Computed properties of GaIn2H9 (P-3m1)

GaIn2H9 was derived from GaAl2F9 (P3; itself made from AlF3 by substitution) by replacing F by H, then replacing Al by In.

Method
We optimised the atoms and lattice with plane-wave PBE in GPAW, keeping the symmetry. For comparison we relaxed it with the machine-learned potential PET-MAD-S 1.6.

Computing times, on virtual CPUs of a shared server
Method | k-points | One run
PBE (GPAW) | 7×7×5 | 4.9 min on 2 CPUs
r2SCAN (VASP) | 7×7×5 | not given
PET-MAD-S 1.6 | n/a | under 1 s on 1 CPU
One run is the wall time to compute the 12-atom cell from scratch, at fixed geometry with those k-points, plus any analysis of its bands, orbitals and charges, which differs between methods.

The density of states is a broadened average over interpolated bands, and can be 20% or more from the value at the Fermi level itself.

Structure
data_GaIn2H9
_symmetry_space_group_name_H-M 'P-3m1'
_symmetry_Int_Tables_number 164
_cell_length_a 5.293
_cell_length_b 5.293
_cell_length_c 6.502
_cell_angle_alpha 90
_cell_angle_beta 90
_cell_angle_gamma 120
loop_
_atom_site_label
_atom_site_fract_x
_atom_site_fract_y
_atom_site_fract_z
H1 0.1597 0.3195 0.3435
H2 0 0.5 0
In1 0.3333 0.6667 0.1765
Ga1 0 0 0.5

Properties
Property | PBE | PET-MAD-S 1.6
Formation energy (eV/atom) | 0.315 | 0.293
Volume per atom (Å³) | 13.15 | 12.65
Bulk modulus (GPa) | n/a | 53
Density of states within 0.4 eV of E_F (states/eV per atom) | 0.11 | n/a

It has no band gap in PBE.

Stability
At 0 K, PET-MAD-S 1.6 finds a vibration that is very soft or unstable. In PBE it is unstable against its elements.